Relaxed structures from a DFT study of interstitial Fe in ZnO (P63mc)

They can include metastable forms and reference structures, such as a clean host or a free molecule. Learned potentials proposed many of the starting structures, and made any amorphous part.

A periodic cell (FeO36Zn36, charge +4, atomic moments summing to 3.9 μB), relaxed in r2SCAN:
73
Lattice="9.7064 0 0 4.8532 8.406 0 0 0 10.4233" pbc="T T T"
Zn 11.363 4.689 0.023
Zn 6.42 7.439 0.057
Zn 3.216 2.052 0.274
Zn 9.859 7.364 0.272
O 9.771 1.871 1.893
O 8.138 4.715 1.892
O 6.498 1.883 1.98
O 4.854 4.683 1.952
O 11.36 4.688 1.998
O 6.474 7.469 1.994
O 12.952 7.457 1.951
O 3.255 1.885 2.185
O 9.731 7.479 2.179
Zn 8.15 0.925 2.498
Zn 9.732 3.735 2.546
Zn 6.505 3.791 2.496
Zn 1.593 0.912 2.647
Zn 4.845 6.533 2.618
Zn 8.062 6.521 2.637
Zn 4.917 0.97 2.673
Zn 3.266 3.819 2.686
Zn 11.402 6.523 2.686
O 8.162 0.886 4.472
O 9.734 3.739 4.522
O 6.476 3.818 4.47
O 1.601 0.903 4.63
O 4.825 6.516 4.582
O 8.059 6.524 4.62
O 3.246 3.739 4.658
O 11.341 6.517 4.658
O 4.902 0.946 4.766
Zn 6.694 1.993 4.985
Zn 3.171 1.882 5.094
Zn 9.697 7.379 5.091
Zn 9.692 1.889 5.157
Zn 8.115 4.633 5.152
Zn 4.882 4.673 5.235
Zn 6.424 7.434 5.197
Zn 12.958 7.483 5.237
Zn 11.319 4.646 5.261
Zn 5.06 1.04 6.848
O 6.651 1.966 7.012
O 9.637 1.908 7.131
O 8.102 4.577 7.127
O 4.828 4.612 7.199
O 11.339 4.662 7.227
O 6.415 7.43 7.193
O 12.882 7.464 7.201
O 3.267 1.678 7.378
O 9.567 7.575 7.373
Zn 1.403 0.901 7.668
Zn 7.959 6.354 7.667
Zn 8.072 0.912 7.823
Zn 3.228 3.674 7.847
Zn 6.455 3.723 7.822
Zn 9.725 3.734 7.825
Zn 4.765 6.48 7.815
Zn 11.275 6.535 7.848
Fe 3.625 0.216 8.793
O 1.844 0.888 9.701
O 8.165 6.75 9.7
O 8.137 0.951 9.784
O 3.261 3.745 9.814
O 6.516 3.768 9.783
O 9.757 3.759 9.785
O 4.871 6.544 9.774
O 11.345 6.549 9.814
O 4.822 0.913 10.013
Zn 6.537 1.905 10.415
Zn 9.774 1.878 10.352
Zn 4.881 4.689 10.407
Zn 8.14 4.717 10.353
Zn 12.972 7.48 10.407

A periodic cell (FeO36Zn36), relaxed in r2SCAN:
73
Lattice="9.7064 0 0 4.8532 8.406 0 0 0 10.4233" pbc="T T T"
Zn 6.505 7.398 0.029
Zn 12.903 7.401 0.027
Zn 8.052 4.665 0.098
Zn 11.36 4.677 0.091
Fe 9.718 2.804 0.766
O 3.212 1.916 1.973
O 6.481 1.918 1.976
O 4.849 4.697 1.959
O 9.699 7.532 1.955
O 12.946 7.529 1.985
O 6.446 7.556 1.986
O 8.047 4.794 2.082
O 11.344 4.775 2.079
O 9.685 1.995 2.373
Zn 4.848 0.988 2.548
Zn 8.048 0.957 2.647
Zn 3.237 3.78 2.617
Zn 6.455 3.777 2.617
Zn 4.847 6.556 2.57
Zn 11.31 6.647 2.626
Zn 8.08 6.67 2.629
Zn 1.633 0.983 2.654
Zn 9.694 4.025 2.868
O 4.85 0.943 4.524
O 4.852 6.533 4.537
O 1.623 0.945 4.645
O 8.074 0.942 4.643
O 3.237 3.776 4.586
O 6.46 3.772 4.585
O 8.113 6.58 4.591
O 11.289 6.574 4.593
O 9.697 3.791 4.791
Zn 3.273 1.911 5.157
Zn 6.431 1.906 5.163
Zn 9.701 1.876 5.228
Zn 4.851 4.692 5.239
Zn 6.46 7.448 5.167
Zn 12.946 7.445 5.162
Zn 8.024 4.741 5.258
Zn 11.375 4.734 5.263
Zn 9.705 7.526 5.261
O 3.299 1.904 7.123
O 6.399 1.898 7.126
O 6.47 7.351 7.13
O 12.917 7.354 7.123
O 11.316 4.646 7.221
O 4.841 4.657 7.204
O 8.056 4.656 7.212
O 9.692 7.484 7.233
O 9.706 1.749 7.304
Zn 1.786 0.816 7.563
Zn 7.915 0.819 7.586
Zn 9.677 3.71 7.707
Zn 3.229 3.732 7.839
Zn 6.449 3.726 7.837
Zn 4.835 6.516 7.828
Zn 4.846 0.946 7.879
Zn 8.092 6.505 7.863
Zn 11.292 6.506 7.851
Zn 9.715 1.299 9.531
O 1.839 0.723 9.555
O 7.886 0.729 9.567
O 9.717 3.812 9.697
O 4.86 0.962 9.835
O 3.226 3.731 9.807
O 6.473 3.737 9.806
O 4.85 6.536 9.804
O 8.114 6.477 9.827
O 11.294 6.489 9.815
Zn 3.188 1.861 10.418
Zn 6.536 1.864 10.419
Zn 4.849 4.65 10.415
Zn 9.706 7.491 10.404

A periodic cell (FeO36Zn36, charge +3, atomic moments summing to 4.8 μB), relaxed in r2SCAN:
73
Lattice="9.7064 0 0 4.8532 8.406 0 0 0 10.4233" pbc="T T T"
Zn 4.854 4.668 0.01
Fe 9.7 3.584 1.546
O 9.702 1.764 1.805
O 6.49 1.874 1.949
O 6.395 7.475 1.894
O 12.995 7.48 1.894
O 3.202 1.871 1.951
O 4.848 4.627 1.977
O 9.692 7.467 1.967
O 8.233 4.644 2.076
O 11.178 4.651 2.063
Zn 7.99 6.654 2.469
Zn 11.396 6.666 2.469
Zn 1.619 0.913 2.57
Zn 8.073 0.92 2.567
Zn 4.847 0.969 2.554
Zn 3.216 3.719 2.605
Zn 6.479 3.721 2.607
Zn 4.837 6.488 2.577
Zn 9.696 5.108 3.634
O 1.609 0.881 4.527
O 4.848 0.903 4.515
O 8.091 0.884 4.524
O 8.172 6.388 4.491
O 11.229 6.388 4.485
O 4.847 6.486 4.536
O 3.228 3.703 4.566
O 6.468 3.705 4.569
O 9.704 3.778 5.013
Zn 6.466 1.823 5.149
Zn 6.479 7.411 5.128
Zn 12.927 7.415 5.126
Zn 3.236 1.823 5.155
Zn 9.705 1.798 5.178
Zn 4.848 4.63 5.192
Zn 9.705 7.508 5.211
Zn 7.891 4.615 5.474
Zn 11.518 4.621 5.47
O 3.236 1.837 7.119
O 6.445 1.834 7.112
O 6.474 7.4 7.089
O 12.918 7.404 7.085
O 9.696 1.784 7.197
O 4.842 4.626 7.155
O 9.7 7.449 7.153
O 8.049 4.643 7.417
O 11.357 4.652 7.41
Zn 9.711 3.662 7.577
Zn 1.652 0.856 7.692
Zn 8.027 0.861 7.69
Zn 4.839 6.498 7.738
Zn 4.84 0.917 7.778
Zn 3.307 3.64 7.842
Zn 6.376 3.636 7.833
Zn 8.084 6.585 7.815
Zn 11.314 6.585 7.822
O 1.679 0.887 9.677
O 4.849 0.939 9.747
O 8.024 0.891 9.674
O 4.851 6.497 9.717
O 3.26 3.695 9.817
O 6.44 3.692 9.809
O 8.1 6.577 9.801
O 11.309 6.579 9.806
O 9.707 3.688 10.029
Zn 9.705 1.64 10.101
Zn 8 4.715 10.09
Zn 11.416 4.724 10.15
Zn 6.43 7.459 10.345
Zn 12.983 7.463 10.344
Zn 3.239 1.825 10.407
Zn 6.462 1.824 10.405
Zn 9.703 7.522 10.407

A periodic cell (FeO70Zn70, charge +2, atomic moments summing to 3.9 μB), relaxed in r2SCAN:
141
Lattice="9.7064 5.604 -5.2116 3.2355 11.208 5.2116 11.3242 -2.802 5.2116" pbc="T T T"
O 8.069 4.671 -3.201
O 11.314 4.663 -3.2
O 9.683 7.488 -3.211
Zn 6.458 3.731 -2.581
Zn 9.686 3.722 -2.6
Zn 8.05 6.546 -2.619
Zn 11.287 6.531 -2.612
O 1.625 0.946 -0.594
O 6.46 3.719 -0.601
O 9.688 3.724 -0.618
O 12.906 3.691 -0.608
O 16.185 3.71 -0.618
O 19.425 3.747 -0.563
O 8.047 6.539 -0.643
O 11.269 6.527 -0.609
O 9.697 9.371 -0.638
O 12.923 9.357 -0.617
O 11.315 12.147 -0.571
O 14.574 12.146 -0.563
O 14.582 6.548 -0.466
Zn 16.354 7.573 -0.18
Zn 12.937 1.786 -0.061
Zn 14.543 4.562 -0.082
Zn 9.636 7.507 -0.061
Zn 12.842 7.508 -0.084
Zn 6.451 1.855 0.027
Zn 9.704 1.853 -0.016
Zn 4.856 4.655 0.004
Zn 8.077 4.675 -0.016
Zn 11.293 4.65 -0.025
Zn 17.795 4.66 0.021
Zn 6.464 7.484 0.016
Zn 8.076 10.285 0.014
Zn 11.3 10.285 0.039
Zn 14.549 10.277 0.021
Zn 12.944 13.083 0.037
Zn 3.233 1.875 0.059
Zn 14.738 6.641 1.737
O 16.348 7.568 1.846
O 12.939 1.726 1.926
O 1.616 4.704 1.947
O 9.584 7.539 1.926
O 6.453 1.856 2.028
O 9.717 1.86 1.963
O 16.153 1.882 2.011
O 4.827 4.688 1.978
O 8.088 4.682 1.963
O 11.325 4.669 1.988
O 14.457 4.688 2.006
O 17.736 4.684 1.99
O 12.906 7.372 2.006
O 6.416 7.485 1.988
O 19.435 7.481 1.963
O 11.324 10.245 2.012
O 14.542 10.214 1.99
O 8.059 10.285 1.985
O 17.815 10.287 1.962
O 16.179 13.047 2
O 9.688 13.065 2.025
O 12.932 13.057 2.01
O 4.851 -0.938 2.054
O 3.233 1.867 2.055
Zn 12.851 3.523 2.475
Zn 11.096 6.564 2.476
Zn 8.101 0.904 2.55
Zn 11.288 0.866 2.599
Zn 14.583 0.876 2.628
Zn 9.668 3.712 2.597
Zn 16.139 3.742 2.629
Zn 3.212 3.763 2.606
Zn 6.453 3.76 2.55
Zn 8.013 6.539 2.598
Zn 17.846 6.54 2.621
Zn 21.042 6.56 2.599
Zn 6.458 9.349 2.637
Zn 12.928 9.301 2.628
Zn 19.404 9.334 2.616
Zn 9.668 9.388 2.628
Zn 16.205 9.381 2.619
Zn 11.313 12.133 2.63
Zn 14.547 12.103 2.592
Zn 17.82 12.139 2.598
Zn 16.154 14.914 2.601
Zn 4.844 0.927 2.665
Zn 4.857 6.52 2.69
Zn 8.073 12.133 2.654
Fe 13.31 5.814 3.531
O 8.155 0.894 4.531
O 6.469 3.811 4.53
O 12.975 3.844 4.492
O 11.434 6.511 4.494
O 14.553 0.937 4.601
O 11.359 0.958 4.569
O 9.697 3.729 4.57
O 16.175 3.728 4.594
O 17.775 6.544 4.583
O 8.127 6.555 4.569
O 3.249 9.348 4.641
O 6.485 9.339 4.617
O 9.706 9.33 4.601
O 12.934 9.34 4.593
O 16.173 9.32 4.581
O 19.414 9.34 4.584
O 8.069 12.13 4.635
O 11.305 12.138 4.611
O 14.539 12.104 4.568
O 17.818 12.117 4.572
O 21.031 12.132 4.641
O 14.491 6.497 4.805
Zn 11.342 -0.909 5.237
Zn 9.734 1.855 5.209
Zn 12.957 1.906 5.19
Zn 11.272 4.639 5.247
Zn 8.092 4.698 5.207
Zn 6.502 7.473 5.236
Zn 9.747 7.464 5.191
Zn 16.177 7.473 5.231
Zn 4.873 10.285 5.244
Zn 11.313 10.282 5.216
Zn 14.566 10.26 5.227
Zn 17.799 10.256 5.225
Zn 19.411 13.049 5.25
Zn 22.656 13.075 5.249
Zn 8.094 10.266 5.27
Zn 21.014 10.264 5.266
Zn 14.661 4.557 5.426
Zn 12.894 7.614 5.425
O 11.321 4.668 7.19
O 9.735 7.453 7.159
O 16.163 7.464 7.206
O 11.326 10.241 7.189
O 14.543 10.219 7.198
O 17.789 10.243 7.197
O 14.537 4.651 7.326
O 12.914 7.462 7.326
Zn 9.719 9.305 7.817
Zn 16.179 9.324 7.849
Zn 12.899 3.725 7.895
Zn 11.294 6.505 7.895
Zn 14.57 6.544 7.885
Zn 12.928 9.352 7.901

A periodic cell (FeO70Zn70, charge +1, atomic moments summing to 3 μB), relaxed in r2SCAN:
141
Lattice="9.7064 5.604 -5.2116 3.2355 11.208 5.2116 11.3242 -2.802 5.2116" pbc="T T T"
O 8.082 4.666 -3.218
O 11.342 4.659 -3.243
O 9.709 7.449 -3.219
Zn 9.714 3.756 -2.7
Zn 6.453 3.746 -2.61
Zn 8.09 6.54 -2.585
Zn 11.332 6.527 -2.606
O 9.719 3.865 -0.695
O 12.949 9.32 -0.669
O 1.61 0.927 -0.633
O 6.456 3.733 -0.632
O 12.961 3.746 -0.633
O 16.191 3.741 -0.63
O 14.571 6.533 -0.638
O 17.788 6.517 -0.583
O 8.079 6.566 -0.612
O 11.34 6.572 -0.63
O 9.676 9.327 -0.646
O 11.328 12.136 -0.55
O 12.935 14.917 -0.567
Zn 11.316 10.214 -0.076
Zn 14.57 10.223 -0.071
Zn 3.229 1.864 -0.014
Zn 6.489 1.859 -0.023
Zn 12.911 1.88 -0.005
Zn 4.832 4.658 0.012
Zn 8 4.737 0.007
Zn 14.588 4.674 0.01
Zn 17.801 4.656 0.036
Zn 11.428 4.754 0.024
Zn 6.451 7.476 0.018
Zn 9.712 7.478 0.007
Zn 12.975 7.477 0.002
Zn 16.179 7.456 0.028
Zn 8.079 10.285 -0.007
Zn 12.954 13.055 0.044
Fe 9.709 2.819 0.791
O 11.317 10.174 1.902
O 14.577 10.178 1.904
O 9.62 13.123 1.9
O 16.268 13.126 1.913
O 4.869 -0.918 1.963
O 3.231 1.855 1.962
O 6.474 1.863 1.95
O 12.928 1.879 1.97
O 16.162 1.878 1.994
O 17.79 4.649 2.006
O 1.612 4.679 2.013
O 4.865 4.668 1.994
O 8.108 4.688 2.005
O 11.32 4.703 2.023
O 14.55 4.659 1.984
O 16.177 7.437 1.997
O 6.451 7.479 1.998
O 9.707 7.458 1.979
O 12.961 7.459 1.975
O 19.401 7.458 1.989
O 8.092 10.287 1.969
O 17.765 10.29 2.044
O 12.949 12.993 2.128
Zn 11.124 12.038 2.347
O 9.699 1.945 2.373
Zn 14.771 12.034 2.371
Zn 4.852 0.944 2.595
Zn 14.548 0.943 2.607
Zn 3.235 3.719 2.572
Zn 6.489 3.721 2.592
Zn 12.938 3.735 2.629
Zn 16.163 3.735 2.634
Zn 4.85 6.528 2.638
Zn 14.558 6.517 2.63
Zn 17.798 6.518 2.626
Zn 21.017 6.522 2.592
Zn 8.073 6.574 2.607
Zn 11.343 6.589 2.636
Zn 9.682 9.32 2.603
Zn 12.948 9.325 2.591
Zn 16.182 9.287 2.639
Zn 19.396 9.328 2.59
Zn 6.471 9.361 2.581
Zn 8.046 12.154 2.597
Zn 17.833 12.16 2.644
Zn 16.208 14.965 2.605
Zn 8.032 0.912 2.661
Zn 11.368 0.923 2.666
Zn 9.715 4.012 2.946
Zn 12.938 12.524 4.241
O 11.134 11.966 4.362
O 14.745 11.973 4.379
O 9.71 -1.863 4.59
O 11.344 0.921 4.639
O 14.543 0.937 4.59
O 6.498 3.704 4.567
O 12.94 3.74 4.608
O 16.169 3.727 4.611
O 4.866 6.532 4.638
O 8.096 6.507 4.576
O 11.334 6.54 4.612
O 14.552 6.52 4.604
O 17.792 6.528 4.602
O 9.661 9.285 4.571
O 12.938 9.35 4.569
O 16.197 9.289 4.604
O 19.383 9.337 4.569
O 6.475 9.362 4.556
O 8.081 12.153 4.569
O 17.793 12.162 4.609
O 21.027 12.178 4.591
O 9.719 3.788 4.824
Zn 6.516 7.507 5.149
Zn 20.983 10.299 5.128
Zn 11.333 -0.952 5.232
Zn 9.709 1.845 5.215
Zn 12.944 1.881 5.249
Zn 9.694 7.439 5.23
Zn 16.174 7.437 5.235
Zn 12.955 7.48 5.222
Zn 11.27 10.189 5.211
Zn 14.592 10.2 5.234
Zn 4.864 10.276 5.193
Zn 8.09 10.291 5.199
Zn 17.784 10.289 5.208
Zn 19.405 13.091 5.232
Zn 22.639 13.093 5.224
Zn 8.022 4.687 5.302
Zn 11.394 4.708 5.329
Zn 14.562 4.66 5.25
O 14.559 4.667 7.233
O 9.724 7.484 7.198
O 12.963 7.492 7.202
O 16.155 7.47 7.212
O 11.323 10.291 7.173
O 14.544 10.299 7.192
O 17.761 10.287 7.187
O 11.341 4.684 7.289
Zn 11.341 6.576 7.833
Zn 16.159 9.341 7.816
Zn 9.705 9.351 7.82
Zn 12.931 9.36 7.83
Zn 12.956 3.731 7.88
Zn 14.554 6.534 7.864

A periodic cell (FeO70Zn70, charge +3, atomic moments summing to 4.8 μB), relaxed in r2SCAN:
141
Lattice="9.7064 5.604 -5.2116 3.2355 11.208 5.2116 11.3242 -2.802 5.2116" pbc="T T T"
O 9.71 7.497 -3.228
O 8.099 4.68 -3.12
O 11.339 4.675 -3.148
Zn 6.425 3.725 -2.641
Zn 9.721 3.73 -2.641
Zn 8.081 6.6 -2.63
Zn 11.344 6.596 -2.643
O 14.582 6.521 -0.678
O 12.948 9.372 -0.682
O 1.606 0.922 -0.596
O 6.44 3.72 -0.634
O 12.972 3.716 -0.642
O 16.194 3.74 -0.61
O 8.072 6.612 -0.614
O 11.337 6.61 -0.631
O 9.693 9.371 -0.631
O 11.356 12.148 -0.556
O 12.949 14.948 -0.556
O 9.714 3.714 -0.391
Zn 9.714 1.603 -0.238
Zn 7.958 4.764 -0.194
Zn 11.469 4.776 -0.17
Zn 6.394 7.534 -0.067
Zn 13.02 7.523 -0.088
Zn 6.447 1.846 -0.033
Zn 3.228 1.868 -0.017
Zn 12.959 1.859 0.023
Zn 4.813 4.683 -0.029
Zn 14.592 4.679 0.001
Zn 17.807 4.693 0
Zn 9.709 7.528 -0.029
Zn 16.179 7.456 -0.024
Zn 8.069 10.287 0.01
Zn 11.332 10.258 -0.013
Zn 14.551 10.273 -0.026
Zn 12.973 13.078 0.047
Fe 9.712 3.599 1.581
O 9.706 1.783 1.845
O 6.517 1.898 1.943
O 6.351 7.545 1.923
O 13.062 7.531 1.899
O 16.193 7.48 1.945
O 14.587 10.273 1.947
O 16.244 13.074 1.929
O 4.888 -0.928 1.963
O 3.266 1.884 1.966
O 12.894 1.904 1.989
O 16.148 1.886 2.007
O 1.625 4.687 1.978
O 4.904 4.696 1.954
O 8.214 4.698 1.99
O 11.211 4.7 1.991
O 14.503 4.683 1.971
O 17.775 4.694 1.98
O 9.712 7.431 1.983
O 19.419 7.498 1.96
O 11.324 10.23 1.966
O 8.07 10.258 1.989
O 9.686 13.071 1.987
O 17.774 10.276 2.082
O 12.963 13.067 2.064
Zn 7.94 6.733 2.462
Zn 11.481 6.744 2.494
Zn 11.286 12.107 2.537
Zn 14.645 12.128 2.546
Zn 4.887 0.946 2.556
Zn 8.059 0.893 2.6
Zn 11.34 0.896 2.622
Zn 14.528 0.945 2.603
Zn 6.481 3.74 2.59
Zn 12.929 3.746 2.644
Zn 3.263 3.761 2.553
Zn 16.149 3.762 2.583
Zn 4.795 6.542 2.617
Zn 14.618 6.537 2.617
Zn 17.81 6.571 2.593
Zn 21.028 6.57 2.599
Zn 6.417 9.408 2.618
Zn 9.691 9.357 2.601
Zn 12.976 9.387 2.604
Zn 8.059 12.143 2.597
Zn 16.24 14.932 2.573
Zn 16.148 9.308 2.661
Zn 19.402 9.329 2.666
Zn 17.814 12.143 2.677
Zn 9.713 5.295 3.533
O 6.457 3.725 4.547
O 8.185 6.431 4.472
O 11.23 6.436 4.489
O 11.263 12.079 4.529
O 14.637 12.08 4.535
O 9.705 -1.877 4.606
O 11.305 0.945 4.574
O 14.538 0.933 4.581
O 8.107 0.95 4.552
O 12.941 3.733 4.594
O 16.148 3.74 4.561
O 4.882 6.545 4.591
O 14.523 6.53 4.58
O 17.77 6.584 4.567
O 6.475 9.313 4.593
O 9.685 9.309 4.568
O 12.916 9.297 4.573
O 16.168 9.317 4.615
O 19.404 9.351 4.631
O 8.072 12.13 4.576
O 17.806 12.144 4.632
O 9.708 3.808 4.732
O 21.047 12.159 4.668
Zn 11.315 -0.925 5.211
Zn 9.704 1.888 5.194
Zn 12.931 1.852 5.216
Zn 14.558 4.673 5.237
Zn 6.519 7.443 5.174
Zn 12.914 7.438 5.223
Zn 16.142 7.459 5.247
Zn 11.298 10.222 5.212
Zn 14.55 10.211 5.225
Zn 8.082 10.275 5.201
Zn 17.776 10.266 5.243
Zn 21.033 10.267 5.217
Zn 19.415 13.087 5.249
Zn 9.703 7.519 5.293
Zn 4.876 10.274 5.253
Zn 22.66 13.089 5.278
Zn 7.963 4.576 5.389
Zn 11.431 4.586 5.427
O 14.528 4.688 7.208
O 9.715 7.466 7.222
O 12.909 7.452 7.183
O 16.117 7.488 7.217
O 11.329 10.257 7.179
O 14.53 10.266 7.194
O 17.762 10.283 7.217
O 11.335 4.68 7.333
Zn 9.718 9.346 7.85
Zn 12.933 9.313 7.839
Zn 16.151 9.35 7.845
Zn 12.968 3.719 7.9
Zn 14.527 6.542 7.88
Zn 11.322 6.559 7.919

A periodic cell (FeO36Zn36, charge +2, atomic moments summing to 3.9 μB), relaxed in r2SCAN:
73
Lattice="9.7064 0 0 4.8532 8.406 0 0 0 10.4233" pbc="T T T"
Zn 4.88 4.668 0.031
Zn 6.522 7.504 0.041
Zn 12.951 7.489 0.036
O 9.559 1.914 1.869
O 3.297 1.952 1.886
O 8.046 4.542 1.914
O 6.442 1.834 1.964
O 4.891 4.722 1.995
O 11.296 4.653 1.966
O 9.775 7.456 1.956
O 12.998 7.464 2.003
O 6.62 7.583 2.18
Zn 1.557 1.248 2.254
Zn 8.258 6.35 2.339
Zn 4.833 0.923 2.534
Zn 8.046 0.912 2.606
Zn 6.425 3.679 2.603
Zn 9.691 3.727 2.607
Zn 3.259 3.801 2.562
Zn 11.39 6.515 2.595
Zn 4.918 6.574 2.601
Fe 7.508 8.168 3.982
O 1.603 1.227 4.364
O 3.211 3.79 4.532
O 8.129 6.453 4.511
O 4.616 0.802 4.551
O 8.027 0.903 4.578
O 6.412 3.664 4.577
O 9.671 3.726 4.568
O 4.848 6.5 4.583
O 11.348 6.517 4.564
Zn 6.368 1.783 5.152
Zn 9.63 1.857 5.195
Zn 8.042 4.549 5.206
Zn 4.816 4.614 5.212
Zn 11.286 4.659 5.194
Zn 12.94 7.453 5.224
Zn 3.204 2.041 5.306
Zn 9.802 7.367 5.303
Zn 6.289 6.995 5.662
O 6.41 1.823 7.11
O 9.69 1.825 7.158
O 3.192 1.868 7.226
O 4.845 4.691 7.179
O 8.045 4.662 7.166
O 11.306 4.653 7.157
O 9.692 7.418 7.23
O 12.957 7.434 7.189
O 6.483 7.42 7.448
Zn 4.82 0.9 7.802
Zn 8.034 0.912 7.765
Zn 6.431 3.679 7.779
Zn 9.687 3.714 7.754
Zn 3.218 3.766 7.825
Zn 11.344 6.497 7.835
Zn 1.579 0.947 7.888
Zn 4.768 6.488 7.987
Zn 8.148 6.455 7.968
O 8.05 0.909 9.733
O 6.442 3.702 9.747
O 9.716 3.745 9.721
O 4.855 0.918 9.761
O 3.256 3.793 9.78
O 11.372 6.526 9.794
O 1.616 0.96 9.875
O 8.119 6.513 9.933
O 4.901 6.565 9.925
Zn 3.289 1.926 10.33
Zn 9.627 1.888 10.314
Zn 6.464 1.851 10.409
Zn 8.072 4.577 10.356
Zn 11.315 4.661 10.415
Zn 9.785 7.482 10.396

A periodic cell (FeO36Zn36, charge +1, atomic moments summing to 3.3 μB), relaxed in r2SCAN:
73
Lattice="9.7064 0 0 4.8532 8.406 0 0 0 10.4233" pbc="T T T"
Zn 12.959 7.448 0.03
Zn 6.533 7.488 0.02
Zn 9.692 7.488 0.014
Zn 3.255 1.862 0.065
Zn 4.905 4.644 0.053
Zn 11.316 4.645 0.054
O 6.472 1.838 1.894
O 9.72 1.831 1.885
O 8.094 4.692 1.887
O 3.243 1.924 2.033
O 4.875 4.658 2.03
O 11.313 4.659 2.032
O 6.504 7.495 1.982
O 9.697 7.496 1.978
O 12.953 7.451 2.005
Zn 8.095 0.952 2.512
Zn 6.528 3.69 2.492
Zn 9.653 3.682 2.48
Zn 1.624 0.955 2.595
Zn 4.859 0.955 2.594
Zn 4.901 6.547 2.555
Zn 8.1 6.525 2.593
Zn 11.298 6.551 2.554
Zn 3.243 3.776 2.655
O 8.094 0.99 4.498
O 9.588 3.637 4.462
O 6.592 3.651 4.475
O 1.656 0.986 4.57
O 4.831 0.987 4.571
O 8.106 6.535 4.57
O 11.302 6.549 4.573
O 4.904 6.552 4.569
O 3.24 3.931 4.726
Zn 12.96 7.576 4.936
Zn 5.121 4.648 5.014
Zn 11.067 4.639 4.959
Zn 6.474 1.838 5.199
Zn 9.719 1.831 5.202
Zn 3.244 1.956 5.204
Zn 8.1 4.683 5.193
Zn 6.525 7.531 5.19
Zn 9.687 7.532 5.189
Fe 3.236 5.537 6.299
O 4.884 4.67 7.146
O 11.324 4.654 7.098
O 12.979 7.301 7.114
O 6.498 1.812 7.165
O 9.711 1.805 7.167
O 3.252 1.863 7.171
O 8.107 4.646 7.157
O 6.518 7.481 7.16
O 9.704 7.485 7.159
Zn 8.1 0.85 7.765
Zn 1.649 0.923 7.822
Zn 4.856 0.93 7.823
Zn 6.51 3.678 7.789
Zn 9.698 3.672 7.781
Zn 8.11 6.514 7.785
Zn 11.178 6.542 7.933
Zn 3.256 3.6 7.973
Zn 5.04 6.553 7.952
O 8.104 0.867 9.726
O 9.737 3.721 9.745
O 8.111 6.541 9.749
O 1.664 0.934 9.784
O 4.845 0.935 9.785
O 6.481 3.718 9.753
O 11.324 6.518 9.845
O 3.254 3.748 9.874
O 4.893 6.523 9.865
Zn 6.5 1.835 10.349
Zn 9.716 1.835 10.34
Zn 8.11 4.672 10.341

A periodic cell (FeO36Zn36, charge +3, atomic moments summing to 4.8 μB), relaxed in r2SCAN:
73
Lattice="9.7064 0 0 4.8532 8.406 0 0 0 10.4233" pbc="T T T"
Zn 11.338 4.733 0
Fe 10.969 8.187 0.97
O 6.389 1.651 1.855
O 9.684 1.865 1.92
O 12.701 7.533 1.859
O 3.209 1.858 1.96
O 4.804 4.649 1.952
O 8.034 4.64 1.953
O 11.298 4.668 1.965
O 6.402 7.453 1.953
O 9.727 7.494 2.14
Zn 6.411 3.691 2.54
Zn 4.768 6.52 2.538
Zn 1.578 0.929 2.57
Zn 3.192 3.716 2.611
Zn 9.675 3.719 2.566
Zn 8.002 6.501 2.591
Zn 8.143 0.984 2.656
Zn 4.681 1.031 2.849
Zn 11.3 6.35 2.861
O 1.611 0.948 4.53
O 6.429 3.686 4.492
O 9.709 3.733 4.527
O 4.779 6.538 4.491
O 8.083 0.937 4.584
O 3.199 3.723 4.573
O 8.062 6.529 4.567
O 4.831 0.923 4.747
O 11.298 6.535 4.757
Zn 8.062 4.618 5.095
Zn 4.832 4.664 5.133
Zn 6.406 7.483 5.092
Zn 6.492 1.88 5.245
Zn 9.724 1.884 5.195
Zn 12.959 7.497 5.249
Zn 3.167 1.889 5.266
Zn 11.3 4.604 5.266
Zn 9.635 7.441 5.282
O 8.079 4.593 7.068
O 4.821 4.66 7.109
O 6.393 7.51 7.066
O 3.221 1.872 7.239
O 6.491 1.877 7.221
O 9.732 1.89 7.162
O 11.311 4.668 7.238
O 12.945 7.498 7.232
O 9.648 7.456 7.365
Zn 7.866 6.415 7.593
Zn 4.86 1.023 7.72
Zn 6.438 3.773 7.743
Zn 4.862 6.502 7.739
Zn 11.373 6.518 7.686
Zn 1.597 0.917 7.807
Zn 8.138 0.977 7.771
Zn 3.232 3.743 7.829
Zn 9.676 3.733 7.811
Zn 9.478 7.366 9.47
O 7.896 6.436 9.616
O 6.452 3.837 9.721
O 4.916 6.494 9.719
O 1.671 0.933 9.78
O 8.134 0.984 9.776
O 3.217 3.742 9.8
O 9.73 3.802 9.782
O 4.993 0.837 9.93
O 11.29 6.744 9.95
Zn 13.168 7.521 10.234
Zn 6.592 2.062 10.256
Zn 3.277 1.872 10.419
Zn 9.796 1.933 10.382
Zn 4.825 4.673 10.413
Zn 8.1 4.674 10.416
Zn 6.472 7.494 10.416
